Relaxed structures: Pt5Zn

In Pt5Zn, every Zn atom was replaced by Li, Ga or Cd. Each began in the structure of Pt5Zn, and the atoms and the lattice relaxed within its symmetry.

Pt5Zn (C2/m), relaxed in PBEsol:
{"group": "C2/m", "cell": {"a": 12.036, "b": 2.756, "c": 5.487, "beta": 103.76}, "sites": [["Pt", "2a", 0, 0, 0], ["Pt", "4i", 0.1603, 0.5, 0.8253], ["Pt", "4i", 0.1666, 0.5, 0.3325], ["Zn", "2c", 0, 0, 0.5]]}

Pt5Zn (C2/m), relaxed in HSE06:
{"group": "C2/m", "cell": {"a": 12.134, "b": 2.774, "c": 5.466, "beta": 103.75}, "sites": [["Pt", "2a", 0, 0, 0], ["Pt", "4i", 0.1596, 0.5, 0.8258], ["Pt", "4i", 0.1667, 0.5, 0.332], ["Zn", "2c", 0, 0, 0.5]]}

Pt5Li (C2/m), relaxed in PBEsol:
{"group": "C2/m", "cell": {"a": 12.121, "b": 2.717, "c": 5.415, "beta": 103.1}, "sites": [["Li", "2c", 0, 0, 0.5], ["Pt", "2a", 0, 0, 0], ["Pt", "4i", 0.1588, 0.5, 0.8232], ["Pt", "4i", 0.1681, 0.5, 0.3316]]}

Pt5Li (C2/m), relaxed in HSE06:
{"group": "C2/m", "cell": {"a": 12.169, "b": 2.735, "c": 5.397, "beta": 102.97}, "sites": [["Li", "2c", 0, 0, 0.5], ["Pt", "2a", 0, 0, 0], ["Pt", "4i", 0.1569, 0.5, 0.8222], ["Pt", "4i", 0.1681, 0.5, 0.3303]]}

Pt5Ga (C2/m), relaxed in PBEsol:
{"group": "C2/m", "cell": {"a": 11.904, "b": 2.8, "c": 5.533, "beta": 104.67}, "sites": [["Ga", "2c", 0, 0, 0.5], ["Pt", "2a", 0, 0, 0], ["Pt", "4i", 0.159, 0.5, 0.8221], ["Pt", "4i", 0.1656, 0.5, 0.3325]]}

Pt5Ga (C2/m), relaxed in HSE06:
{"group": "C2/m", "cell": {"a": 11.937, "b": 2.821, "c": 5.533, "beta": 105.02}, "sites": [["Ga", "2c", 0, 0, 0.5], ["Pt", "2a", 0, 0, 0], ["Pt", "4i", 0.158, 0.5, 0.8204], ["Pt", "4i", 0.1653, 0.5, 0.3317]]}

Pt5Cd (C2/m), relaxed in PBEsol:
{"group": "C2/m", "cell": {"a": 12.308, "b": 2.781, "c": 5.575, "beta": 103.1}, "sites": [["Cd", "2c", 0, 0, 0.5], ["Pt", "2a", 0, 0, 0], ["Pt", "4i", 0.1643, 0.5, 0.8363], ["Pt", "4i", 0.1709, 0.5, 0.3312]]}

Pt5Cd (C2/m), relaxed in HSE06:
{"group": "C2/m", "cell": {"a": 12.36, "b": 2.808, "c": 5.554, "beta": 102.68}, "sites": [["Cd", "2c", 0, 0, 0.5], ["Pt", "2a", 0, 0, 0], ["Pt", "4i", 0.1634, 0.5, 0.8369], ["Pt", "4i", 0.1708, 0.5, 0.3312]]}

Pt5Cd (C2/m), held on the lattice of Pt5Zn, relaxed in r2SCAN:
{"group": "C2/m", "cell": {"a": 12.122, "b": 2.773, "c": 5.507, "beta": 103.86}, "sites": [["Cd", "2c", 0, 0, 0.5], ["Pt", "2a", 0, 0, 0], ["Pt", "4i", 0.1642, 0.5, 0.8352], ["Pt", "4i", 0.1699, 0.5, 0.3312]]}

Pt5Cd (C2/m), held on the lattice of Pt5Zn, relaxed in PBEsol:
{"group": "C2/m", "cell": {"a": 12.036, "b": 2.756, "c": 5.487, "beta": 103.76}, "sites": [["Cd", "2c", 0, 0, 0.5], ["Pt", "2a", 0, 0, 0], ["Pt", "4i", 0.1646, 0.5, 0.8354], ["Pt", "4i", 0.1699, 0.5, 0.3313]]}

Pt5Cd (C2/m), held on the lattice of Pt5Zn, relaxed in HSE06:
{"group": "C2/m", "cell": {"a": 12.133, "b": 2.774, "c": 5.467, "beta": 103.74}, "sites": [["Cd", "2c", 0, 0, 0.5], ["Pt", "2a", 0, 0, 0], ["Pt", "4i", 0.1641, 0.5, 0.8356], ["Pt", "4i", 0.1698, 0.5, 0.3311]]}
